Relaxed structures: Al2Cu

Films of Al2Cu were cut with (100) or (101) faces. Each has the bulk's composition, and bare surfaces. The in-plane lattice was held at the bulk's, and all atoms relaxed.

The (100) surface of Al2Cu (I4/mcm), 12.0 Å film, relaxed in PBEsol (Quantum ESPRESSO):
24
Lattice="5.9888 0 0 0 4.8268 0 0 0 23.9207" pbc="T T F"
Al 0.939 0 6.683
Al 5.05 2.413 6.683
Cu 2.994 1.207 7.466
Cu 2.994 3.62 7.466
Al 4.96 0 8.488
Al 1.028 2.413 8.488
Al 2.028 0 9.497
Al 3.961 2.413 9.497
Cu 0 1.207 10.508
Cu 0 3.62 10.508
Al 3.944 0 11.378
Al 2.045 2.413 11.378
Al 0.95 0 12.543
Al 5.039 2.413 12.543
Cu 2.994 1.207 13.413
Cu 2.994 3.62 13.413
Al 5.022 0 14.423
Al 0.966 2.413 14.423
Al 1.966 0 15.433
Al 4.023 2.413 15.433
Cu 0 1.207 16.455
Cu 0 3.62 16.455
Al 3.933 0 17.238
Al 2.056 2.413 17.238

The (101) surface of Al2Cu (I4/mcm), 11.3 Å film, relaxed in PBEsol (Quantum ESPRESSO):
18
Lattice="4.8741 0.0002 0 -1.1952 4.7253 0 0 0 23.1076" pbc="T T F"
Al 1.432 1.114 6.559
Cu 0.539 3.419 6.836
Al 2.972 4.013 7.164
Al 4.192 1.756 8.346
Cu 1.775 2.422 8.753
Al 0.539 4.613 9.074
Al 3.066 4.008 10.261
Cu 2.999 1.476 10.616
Al 0.55 2.153 10.949
Al 0.552 4.578 12.158
Cu 4.173 0.53 12.492
Al 2.911 2.723 12.847
Al 0.564 2.118 14.033
Cu -0.672 4.31 14.354
Al 2.98 0.25 14.762
Al 3.005 2.719 15.944
Cu 0.564 3.312 16.271
Al 0.866 0.892 16.548
